Crystal record: YScGaN3 (Pmmm)

This crystal was built from YSc2N3 (Pmmm; itself made from ScN by substitution) by replacing 50% of the Sc by Al in an ordered pattern, then replacing Al by Ga.

The geometry is from PBE (VASP, 520 eV cutoff) under symmetry constraints. Values from the machine-learned potential PET-MAD-S 1.6+D3(BJ) follow a separate relaxation.

Computing times, on virtual CPUs of a shared server
Method | k-points | One run
PBE (VASP) | 8×5×3 | 5.5 min on 1 CPU
PET-MAD-S 1.6+D3(BJ) | n/a | under 1 s on 1 CPU
One run is the wall time to compute the 12-atom cell from scratch, at fixed geometry with those k-points, plus any analysis of its bands, orbitals and charges, which differs between methods.

A machine-learned potential finds that this structure, once disturbed, distorts and gains at least 18 meV per atom.

The crystal is orthorhombic (Pmmm). Its primitive cell in JSON:
{"lattice_angstrom": [[3.2382, 0.0, 0.0], [0.0, 4.7044, 0.0], [0.0, 0.0, 9.6169]], "species": ["N", "N", "N", "N", "N", "N", "Ga", "Ga", "Sc", "Sc", "Y", "Y"], "fractional": [[0.0, 0.5, 0.0], [0.5, 0.0, 0.1676], [0.0, 0.5, 0.3494], [0.5, 0.0, 0.5], [0.0, 0.5, 0.6506], [0.5, 0.0, 0.8324], [0.0, 0.0, 0.0], [0.5, 0.5, 0.5], [0.0, 0.0, 0.3413], [0.0, 0.0, 0.6587], [0.5, 0.5, 0.1713], [0.5, 0.5, 0.8287]]}

Property | Method and value
Band gap (eV) | PBE gives 0.89
Formation energy (eV/atom) | PBE gives −1.087, PET-MAD-S 1.6+D3(BJ) gives −1.424
Volume per atom (Å³) | PBE gives 12.21, PET-MAD-S 1.6+D3(BJ) gives 11.84
Bulk modulus (GPa) | PET-MAD-S 1.6+D3(BJ) gives 189

In PBE the gap is direct; the valence edge is mainly N p; the conduction edge is mainly Sc d and Y d.

At 0 K, PET-MAD-S 1.6+D3(BJ) finds it unstable, with imaginary vibration at the zone centre (down to 160i cm⁻¹).